Crystal record: TiTaCu2 (Pmm2)

The starting structure is that of Ti (P6_3/mmc), with 1/2 of the Ti replaced by Cu and 1/4 of the Ti replaced by Ta in one ordered arrangement.

How was it computed?
The geometry is from PBE (GPAW, 550 eV cutoff) under symmetry constraints. Values from optB86b-vdW (VASP) follow a separate relaxation.

Computing times, on virtual CPUs of a shared server
Method | k-points | One run
PBE (GPAW) | 13×8×8 | 2.8 min on 2 CPUs
optB86b-vdW (VASP) | 13×8×8 | not given
SCAN (VASP) | 13×8×8 | not given
One run is the wall time to compute the 4-atom cell from scratch, at fixed geometry with those k-points, plus any analysis of its bands, orbitals and charges, which differs between methods.

A machine-learned potential finds that this structure, once disturbed, distorts and gains at least 109 meV per atom. The density of states is a broadened average over interpolated bands, and can be 20% or more from the value at the Fermi level itself. The Fermi velocity is from interpolated bands, which at times puts it 10 to 20% too low.

Where are the atoms?
The crystal is orthorhombic (Pmm2). Its primitive cell in JSON:
{"lattice_angstrom": [[2.7501, 0.0, 0.0], [0.0, 4.6328, 0.0], [0.0, 0.0, 4.7283]], "species": ["Ti", "Cu", "Cu", "Ta"], "fractional": [[0.0, 0.0, 0.8323], [0.5, 0.5, 0.668], [0.0, 0.5, 0.168], [0.5, 0.0, 0.3318]]}

What is known of its stability?
In PBE it is unstable against its elements.

What does the calculation predict?
Property | Method and value
Formation energy (eV/atom) | PBE gives 0.167
Volume per atom (Å³) | PBE gives 15.06, optB86b-vdW gives 14.67
Density of states at E_F (states/eV per atom) | PBE gives 0.71, optB86b-vdW gives 0.67
Mean Fermi velocity (10⁵ m/s) | PBE gives 3.5, optB86b-vdW gives 3.8

It has no band gap in PBE, and the states at the Fermi level are mainly Ti d and Ta d. The machine-learned potential PET-OMat-S has no result, as its cell changes shape by over a third as it relaxes.